Relaxed structures: Na2ScCrSe4

One point defect at a time was put into Na2ScCrSe4: Na vacancy (site 1 of 2); Na vacancy (site 2 of 2). The perfect cell has 32 atoms. Its lattice was held, and the atoms relaxed.

Na2ScCrSe4 (P2/m), spin-polarized, relaxed in r2SCAN:
{"group": "P2/m", "cell": {"a": 6.635, "b": 3.846, "c": 7.21, "beta": 108.03}, "sites": [["Cr", "1g", 0.5, 0, 0.5], ["Na", "1a", 0, 0, 0], ["Na", "1e", 0.5, 0.5, 0], ["Sc", "1f", 0, 0.5, 0.5], ["Se", "2m", 0.2497, 0, 0.7161], ["Se", "2n", 0.2762, 0.5, 0.2921]]}

Na2ScCrSe4 (P2/m), spin-polarized, relaxed in PBEsol:
{"group": "P2/m", "cell": {"a": 6.528, "b": 3.8, "c": 7.208, "beta": 107.88}, "sites": [["Cr", "1g", 0.5, 0, 0.5], ["Na", "1a", 0, 0, 0], ["Na", "1e", 0.5, 0.5, 0], ["Sc", "1f", 0, 0.5, 0.5], ["Se", "2m", 0.2514, 0, 0.7147], ["Se", "2n", 0.2796, 0.5, 0.295]]}

A neutral Na vacancy (site 1 of 2) in Na2ScCrSe4 (P2/m), 32-atom cell, spin-polarized, relaxed in r2SCAN:
{"group": "C2/m", "cell": {"a": 13.269, "b": 15.383, "c": 8.148, "beta": 122.71}, "sites": [["Cr", "2c", 0, 0, 0.5], ["Cr", "2d", 0, 0.5, 0.5], ["Cr", "4h", 0, 0.2484, 0.5], ["Na", "2b", 0, 0.5, 0], ["Na", "4g", 0, 0.2445, 0], ["Na", "8j", 0.2455, 0.123, 0.0001], ["Sc", "8j", 0.25, 0.3755, 0.5012], ["Se", "4i", 0.2315, 0.5, 0.7129], ["Se", "4i", 0.2331, 0, 0.7166], ["Se", "8j", 0.007, 0.3747, 0.2901], ["Se", "8j", 0.0089, 0.1253, 0.2952], ["Se", "8j", 0.2334, 0.2495, 0.7169]]}

A neutral Na vacancy (site 1 of 2) in Na2ScCrSe4 (P2/m), 32-atom cell, spin-polarized, relaxed in PBEsol:
{"group": "C2/m", "cell": {"a": 13.056, "b": 15.201, "c": 8.104, "beta": 122.17}, "sites": [["Cr", "2c", 0, 0, 0.5], ["Cr", "2d", 0, 0.5, 0.5], ["Cr", "4h", 0, 0.2483, 0.5], ["Na", "2b", 0, 0.5, 0], ["Na", "4g", 0, 0.2442, 0], ["Na", "8j", 0.245, 0.1228, 0.9999], ["Sc", "8j", 0.2493, 0.3754, 0.5004], ["Se", "4i", 0.2298, 0.5, 0.7111], ["Se", "4i", 0.2313, 0, 0.715], ["Se", "8j", 0.0063, 0.3747, 0.2928], ["Se", "8j", 0.009, 0.1251, 0.2982], ["Se", "8j", 0.2313, 0.2495, 0.7152]]}

A neutral Na vacancy (site 2 of 2) in Na2ScCrSe4 (P2/m), 32-atom cell, spin-polarized, relaxed in r2SCAN:
{"group": "C2/m", "cell": {"a": 13.269, "b": 15.383, "c": 8.148, "beta": 122.71}, "sites": [["Cr", "8j", 0.2491, 0.3754, 0.4992], ["Na", "2b", 0, 0.5, 0], ["Na", "4g", 0, 0.2464, 0], ["Na", "8j", 0.2428, 0.1223, 0.0002], ["Sc", "2c", 0, 0, 0.5], ["Sc", "2d", 0, 0.5, 0.5], ["Sc", "4h", 0, 0.2472, 0.5], ["Se", "4i", 0.2423, 0.5, 0.7046], ["Se", "4i", 0.2432, 0, 0.71], ["Se", "8j", 0.0151, 0.3742, 0.282], ["Se", "8j", 0.0197, 0.1235, 0.2858], ["Se", "8j", 0.2423, 0.2499, 0.7087]]}

A neutral Na vacancy (site 2 of 2) in Na2ScCrSe4 (P2/m), 32-atom cell, spin-polarized, relaxed in PBEsol:
{"group": "C2/m", "cell": {"a": 13.056, "b": 15.201, "c": 8.104, "beta": 122.17}, "sites": [["Cr", "8j", 0.2484, 0.3756, 0.4996], ["Na", "2b", 0, 0.5, 0], ["Na", "4g", 0, 0.2464, 0], ["Na", "8j", 0.2423, 0.1224, 0.9994], ["Sc", "2c", 0, 0, 0.5], ["Sc", "2d", 0, 0.5, 0.5], ["Sc", "4h", 0, 0.2464, 0.5], ["Se", "4i", 0.2433, 0.5, 0.7024], ["Se", "4i", 0.2437, 0, 0.7066], ["Se", "8j", 0.0165, 0.3738, 0.2839], ["Se", "8j", 0.022, 0.1227, 0.2869], ["Se", "8j", 0.2425, 0.2497, 0.7055]]}
